Relaxed structures: CaBr2

The crystal structure of CaBr2 was changed from Pnnm to octahedral (1T) or P42/mnm. The composition was held, and the atoms and the lattice relaxed within each structure's symmetry.

CaBr2 (Pnnm), relaxed in PBE+D3(BJ) (VASP):
{"group": "Pnnm", "cell": {"a": 6.481, "b": 6.89, "c": 4.302}, "sites": [["Br", "4g", 0.2473, 0.8468, 0.5], ["Ca", "2a", 0, 0, 0]]}

CaBr2 (P-3m1), relaxed in PBE+D3(BJ) (VASP):
{"group": "P-3m1", "cell": {"a": 4.218, "c": 6.231}, "sites": [["Br", "2d", "1/3", "2/3", 0.252], ["Ca", "1a", 0, 0, 0]]}

CaBr2 (P42/mnm), unstable to distortion according to a learned potential, relaxed in PBE+D3(BJ) (VASP):
{"group": "P4_2/mnm", "cell": {"a": 6.754, "c": 4.35}, "sites": [["Br", "4f", 0.1983, 0.8017, 0.5], ["Ca", "2a", 0, 0, 0]]}
